Relaxed structures: ZrSn3Se8

Sheets with different numbers of (0001) layers were taken from layered ZrSn3Se8, stacked as in the bulk. Each sheet stands free in vacuum, and its atoms and in-plane lattice relaxed.

A sheet of ZrSn3Se8 (P-3m1), 1 layer, relaxed in r2SCAN+D3(BJ) (VASP):
12
Lattice="7.6436 0 0 -3.8218 6.6195 0 0 0 16.2159" pbc="T T F"
Se 0 2.201 6.52
Se 3.822 2.207 6.546
Se -1.915 5.519 6.52
Se 1.915 5.519 6.52
Zr 0 0 8.108
Sn 3.822 0 8.108
Sn -1.911 3.31 8.108
Sn 1.911 3.31 8.108
Se 1.906 1.101 9.696
Se 5.737 1.101 9.696
Se 0 4.413 9.67
Se 3.822 4.418 9.696

A sheet of ZrSn3Se8 (P-3m1), 2 layers, relaxed in r2SCAN+D3(BJ) (VASP):
24
Lattice="7.6474 0 0 -3.8237 6.6229 0 0 0 22.2056" pbc="T T F"
Se 0 2.176 6.402
Se 3.824 2.208 6.419
Se -1.939 5.535 6.402
Se 1.939 5.535 6.402
Sn -1.9 3.318 7.959
Sn 1.9 3.318 7.959
Sn 0 6.609 7.959
Zr 0 0 8.071
Se 0 4.415 9.536
Se 1.925 1.111 9.577
Se 5.722 1.111 9.577
Se 3.824 4.4 9.577
Se 0 2.223 12.629
Se -1.899 5.511 12.629
Se 1.899 5.511 12.629
Se 3.824 2.208 12.669
Zr 0 0 14.135
Sn 3.824 0.014 14.246
Sn 1.924 3.305 14.246
Sn 5.724 3.305 14.246
Se 1.885 1.088 15.803
Se 5.763 1.088 15.803
Se 0 4.415 15.787
Se 3.824 4.447 15.803
